Relaxed structures: Ta3TiC4

In Ta3TiC4, one Ti atom in 4 was replaced by Zr or Hf. All runs used one cell of 32 atoms, in which the atoms and the lattice relaxed.

Zr substituting for Ti in Ta3TiC4 (I4/mmm), 1 in 4, relaxed in r2SCAN (VASP):
{"group": "I4/mmm", "cell": {"a": 6.31, "c": 17.809}, "sites": [["C", "4e", 0, 0, 0.1236], ["C", "4e", 0, 0, 0.3728], ["C", "8f", 0.25, 0.25, 0.25], ["C", "8g", 0, 0.5, 0.1267], ["C", "8h", 0.2443, 0.2443, 0], ["Ta", "4c", 0, 0.5, 0], ["Ta", "4e", 0, 0, 0.25], ["Ta", "16m", 0.2477, 0.2477, 0.1263], ["Ti", "2a", 0, 0, 0], ["Ti", "4d", 0, 0.5, 0.25], ["Zr", "2b", 0, 0, 0.5]]}

Zr substituting for Ti in Ta3TiC4 (I4/mmm), 1 in 4, relaxed in PBEsol (VASP):
{"group": "I4/mmm", "cell": {"a": 6.27, "c": 17.707}, "sites": [["C", "4e", 0, 0, 0.1235], ["C", "4e", 0, 0, 0.3729], ["C", "8f", 0.25, 0.25, 0.25], ["C", "8g", 0, 0.5, 0.1268], ["C", "8h", 0.2441, 0.2441, 0], ["Ta", "4c", 0, 0.5, 0], ["Ta", "4e", 0, 0, 0.2497], ["Ta", "16m", 0.2481, 0.2481, 0.1261], ["Ti", "2a", 0, 0, 0], ["Ti", "4d", 0, 0.5, 0.25], ["Zr", "2b", 0, 0, 0.5]]}

Hf substituting for Ti in Ta3TiC4 (I4/mmm), 1 in 4, relaxed in r2SCAN (VASP):
{"group": "I4/mmm", "cell": {"a": 6.304, "c": 17.789}, "sites": [["C", "4e", 0, 0, 0.1235], ["C", "4e", 0, 0, 0.3738], ["C", "8f", 0.25, 0.25, 0.25], ["C", "8g", 0, 0.5, 0.1267], ["C", "8h", 0.2462, 0.2462, 0], ["Hf", "2b", 0, 0, 0.5], ["Ta", "4c", 0, 0.5, 0], ["Ta", "4e", 0, 0, 0.2501], ["Ta", "16m", 0.2476, 0.2476, 0.1263], ["Ti", "2a", 0, 0, 0], ["Ti", "4d", 0, 0.5, 0.25]]}

Hf substituting for Ti in Ta3TiC4 (I4/mmm), 1 in 4, relaxed in PBEsol (VASP):
{"group": "I4/mmm", "cell": {"a": 6.266, "c": 17.69}, "sites": [["C", "4e", 0, 0, 0.1234], ["C", "4e", 0, 0, 0.3737], ["C", "8f", 0.25, 0.25, 0.25], ["C", "8g", 0, 0.5, 0.1268], ["C", "8h", 0.2457, 0.2457, 0], ["Hf", "2b", 0, 0, 0.5], ["Ta", "4c", 0, 0.5, 0], ["Ta", "4e", 0, 0, 0.2498], ["Ta", "16m", 0.2481, 0.2481, 0.1261], ["Ti", "2a", 0, 0, 0], ["Ti", "4d", 0, 0.5, 0.25]]}
